Relaxed structures: Y8SiTe3Se3

One point defect at a time was put into Y8SiTe3Se3: Te-on-Se antisite; Se-on-Te antisite; Si interstitial. The perfect cell has 30 atoms. Its lattice was held, and the atoms relaxed.

Y8SiTe3Se3 (R-3m), relaxed in r2SCAN:
{"group": "R-3m", "cell": {"a": 8.311, "c": 20.969}, "sites": [["Se", "9e", 0, 0.5, 0], ["Si", "3a", 0, 0, 0], ["Te", "9d", 0, 0.5, 0.5], ["Y", "6c", 0, 0, 0.2612], ["Y", "18h", 0.0069, 0.5034, 0.7401]]}

Y8SiTe3Se3 (R-3m), relaxed in PBEsol:
{"group": "R-3m", "cell": {"a": 8.194, "c": 20.719}, "sites": [["Se", "9e", 0, 0.5, 0], ["Si", "3a", 0, 0, 0], ["Te", "9d", 0, 0.5, 0.5], ["Y", "6c", 0, 0, 0.2609], ["Y", "18h", 0.0049, 0.5025, 0.7406]]}

A neutral Te-on-Se antisite in Y8SiTe3Se3 (R-3m), 30-atom cell, relaxed in r2SCAN:
{"group": "C2/m", "cell": {"a": 14.395, "b": 8.311, "c": 14.78, "beta": 108.94}, "sites": [["Se", "2b", 0, 0.5, 0], ["Se", "4e", 0.25, 0.25, 0], ["Se", "4f", 0.25, 0.25, 0.5], ["Si", "2a", 0, 0, 0], ["Si", "2d", 0, 0.5, 0.5], ["Te", "2c", 0, 0, 0.5], ["Te", "4i", 0.2488, 0, 0.2429], ["Te", "8j", 0.0004, 0.2499, 0.7502], ["Y", "4i", 0.1263, 0.5, 0.3897], ["Y", "4i", 0.1267, 0, 0.8899], ["Y", "4i", 0.1292, 0.5, 0.8927], ["Y", "4i", 0.1379, 0, 0.3856], ["Y", "8j", 0.1174, 0.2465, 0.1095], ["Y", "8j", 0.1231, 0.2658, 0.614]]}

A neutral Te-on-Se antisite in Y8SiTe3Se3 (R-3m), 30-atom cell, relaxed in PBEsol:
{"group": "C2/m", "cell": {"a": 14.192, "b": 8.194, "c": 14.6, "beta": 108.91}, "sites": [["Se", "2b", 0, 0.5, 0], ["Se", "4e", 0.25, 0.25, 0], ["Se", "4f", 0.25, 0.25, 0.5], ["Si", "2a", 0, 0, 0], ["Si", "2d", 0, 0.5, 0.5], ["Te", "2c", 0, 0, 0.5], ["Te", "4i", 0.2487, 0, 0.2427], ["Te", "8j", 0.0005, 0.2496, 0.7501], ["Y", "4i", 0.1271, 0.5, 0.3888], ["Y", "4i", 0.1276, 0, 0.8893], ["Y", "4i", 0.1291, 0.5, 0.8922], ["Y", "4i", 0.1378, 0, 0.3853], ["Y", "8j", 0.1181, 0.2481, 0.1102], ["Y", "8j", 0.124, 0.2642, 0.615]]}

A neutral Se-on-Te antisite in Y8SiTe3Se3 (R-3m), 30-atom cell, relaxed in r2SCAN:
{"group": "C2/m", "cell": {"a": 14.395, "b": 8.311, "c": 14.78, "beta": 108.94}, "sites": [["Se", "2a", 0, 0, 0], ["Se", "4i", 0.2476, 0.5, 0.2423], ["Se", "8j", 0.0008, 0.2508, 0.751], ["Si", "4i", 0.2484, 0, 0.2475], ["Te", "2d", 0, 0.5, 0.5], ["Te", "4e", 0.25, 0.25, 0], ["Te", "4f", 0.25, 0.25, 0.5], ["Y", "4i", 0.1141, 0, 0.8643], ["Y", "4i", 0.1199, 0.5, 0.3569], ["Y", "4i", 0.1226, 0, 0.3582], ["Y", "4i", 0.1239, 0.5, 0.8615], ["Y", "8j", 0.1257, 0.2374, 0.1338], ["Y", "8j", 0.1337, 0.2549, 0.6422]]}

A neutral Se-on-Te antisite in Y8SiTe3Se3 (R-3m), 30-atom cell, relaxed in PBEsol:
{"group": "C2/m", "cell": {"a": 14.192, "b": 8.194, "c": 14.6, "beta": 108.91}, "sites": [["Se", "2a", 0, 0, 0], ["Se", "4i", 0.2475, 0.5, 0.2417], ["Se", "8j", 0.0007, 0.2505, 0.7509], ["Si", "4i", 0.2482, 0, 0.2473], ["Te", "2d", 0, 0.5, 0.5], ["Te", "4e", 0.25, 0.25, 0], ["Te", "4f", 0.25, 0.25, 0.5], ["Y", "4i", 0.1142, 0, 0.8651], ["Y", "4i", 0.1202, 0.5, 0.3571], ["Y", "4i", 0.1221, 0, 0.3591], ["Y", "4i", 0.1229, 0.5, 0.8622], ["Y", "8j", 0.1248, 0.239, 0.1328], ["Y", "8j", 0.1332, 0.2534, 0.6416]]}

A neutral Si interstitial in Y8SiTe3Se3 (R-3m), 30-atom cell, relaxed in r2SCAN:
31
Lattice="4.1555 7.1975 0 4.1555 -7.1975 0 0 -4.7984 -13.9795" pbc="T T T"
Y 2.054 -5.919 -12.551
Y 6.257 -5.919 -12.551
Y 4.155 -9.553 -12.54
Y 4.155 -2.312 -12.522
Te 2.09 -3.544 -10.624
Te 6.221 -3.544 -10.624
Te 4.155 0.087 -10.586
Y 2.068 -1.18 -8.654
Y 6.243 -1.18 -8.654
Y 4.155 -4.648 -8.636
Y 4.155 2.563 -8.636
Si 4.155 -9.514 -7.12
Se 2.075 -5.917 -7.108
Se 6.236 -5.917 -7.108
Si 4.155 -2.316 -7.095
Y 4.155 -7.2 -5.603
Y 2.019 -3.478 -5.55
Y 6.292 -3.478 -5.55
Y 4.155 0.058 -5.549
Te 4.155 -4.705 -3.63
Te 2.101 -1.118 -3.588
Te 6.21 -1.118 -3.588
Se 4.155 2.463 -3.565
Y 2.04 1.265 -1.681
Y 6.271 1.265 -1.681
Y 4.155 4.911 -1.683
Y 4.155 -2.329 -1.594
Si 4.155 -7.123 -0.102
Se 2.054 -3.54 -0.116
Se 6.257 -3.54 -0.116
Se 4.155 0.109 -0.118

A neutral Si interstitial in Y8SiTe3Se3 (R-3m), 30-atom cell, relaxed in PBEsol:
31
Lattice="4.0969 7.096 0 4.0969 -7.096 0 0 -4.7306 -13.8126" pbc="T T T"
Y 4.097 -9.416 -12.382
Y 2.027 -5.834 -12.392
Y 6.166 -5.834 -12.392
Y 4.097 -2.282 -12.377
Te 2.058 -3.49 -10.491
Te 6.136 -3.49 -10.491
Te 4.097 0.084 -10.461
Y 2.04 -1.152 -8.562
Y 6.154 -1.152 -8.562
Y 4.097 -4.595 -8.54
Y 4.097 2.504 -8.537
Si 4.097 -9.379 -7.034
Se 2.051 -5.837 -7.027
Se 6.143 -5.837 -7.027
Si 4.097 -2.282 -7.007
Y 4.097 -7.08 -5.523
Y 1.987 -3.448 -5.465
Y 6.207 -3.448 -5.465
Y 4.097 0.087 -5.469
Te 4.097 -4.64 -3.584
Te 2.069 -1.103 -3.549
Te 6.125 -1.103 -3.549
Se 4.097 2.431 -3.533
Y 2.037 1.26 -1.674
Y 6.156 1.26 -1.674
Y 4.097 4.813 -1.679
Y 4.097 -2.295 -1.588
Si 4.097 -7.022 -0.108
Se 2.035 -3.483 -0.108
Se 6.159 -3.483 -0.108
Se 4.097 0.095 -0.111
